Relaxed structures: Ta2Si

In Ta2Si, every Ta atom was replaced by Zr or Hf. Each began in the structure of Ta2Si, and the atoms and the lattice relaxed within its symmetry.

Hf2Si (I4/mcm), held on the lattice of Ta2Si, relaxed in PBEsol (our DFT code):
{"group": "I4/mcm", "cell": {"a": 6.139, "c": 5.037}, "sites": [["Hf", "8h", 0.1559, 0.3441, 0], ["Si", "4a", 0, 0, 0.25]]}

Hf2Si (I4/mcm), held on the lattice of Ta2Si, relaxed in r2SCAN (our DFT code):
{"group": "I4/mcm", "cell": {"a": 6.17, "c": 5.046}, "sites": [["Hf", "8h", 0.1557, 0.3443, 0], ["Si", "4a", 0, 0, 0.25]]}

Hf2Si (I4/mcm), held on the lattice of Ta2Si, relaxed in PBE (CP2K):
{"group": "I4/mcm", "cell": {"a": 6.185, "c": 5.074}, "sites": [["Hf", "8h", 0.1561, 0.3439, 0], ["Si", "4a", 0, 0, 0.25]]}
